Relaxed structures: WMo

Hydrostatic pressure was applied to WMo. The atoms and the lattice relaxed at each pressure.

WMo (Cmme), relaxed in vdW-DF-cx (SIESTA):
{"group": "Cmme", "cell": {"a": 3.152, "b": 4.465, "c": 8.926}, "sites": [["Mo", "4g", 0, 0.25, 0.3758], ["W", "4g", 0, 0.25, 0.8741]]}

WMo (Cmme), at 3 GPa, relaxed in PBEsol (VASP):
{"group": "Cmme", "cell": {"a": 3.131, "b": 4.433, "c": 8.871}, "sites": [["Mo", "4g", 0, 0.25, 0.3759], ["W", "4g", 0, 0.25, 0.8741]]}

WMo (Cmme), at 3 GPa, relaxed in vdW-DF-cx (SIESTA):
{"group": "Cmme", "cell": {"a": 3.142, "b": 4.451, "c": 8.897}, "sites": [["Mo", "4g", 0, 0.25, 0.3759], ["W", "4g", 0, 0.25, 0.874]]}

WMo (Cmme), at 6 GPa, relaxed in PBEsol (VASP):
{"group": "Cmme", "cell": {"a": 3.122, "b": 4.419, "c": 8.844}, "sites": [["Mo", "4g", 0, 0.25, 0.376], ["W", "4g", 0, 0.25, 0.874]]}

WMo (Cmme), at 6 GPa, relaxed in vdW-DF-cx (SIESTA):
{"group": "Cmme", "cell": {"a": 3.133, "b": 4.436, "c": 8.871}, "sites": [["Mo", "4g", 0, 0.25, 0.376], ["W", "4g", 0, 0.25, 0.874]]}

WMo (Cmme), at 12 GPa, relaxed in PBEsol (VASP):
{"group": "Cmme", "cell": {"a": 3.104, "b": 4.393, "c": 8.792}, "sites": [["Mo", "4g", 0, 0.25, 0.3761], ["W", "4g", 0, 0.25, 0.8739]]}

WMo (Cmme), at 12 GPa, relaxed in r2SCAN (GPAW):
{"group": "Cmme", "cell": {"a": 3.121, "b": 4.422, "c": 8.833}, "sites": [["Mo", "4g", 0, 0.25, 0.3757], ["W", "4g", 0, 0.25, 0.8743]]}

WMo (Cmme), at 12 GPa, relaxed in vdW-DF-cx (SIESTA):
{"group": "Cmme", "cell": {"a": 3.115, "b": 4.408, "c": 8.82}, "sites": [["Mo", "4g", 0, 0.25, 0.3761], ["W", "4g", 0, 0.25, 0.8739]]}
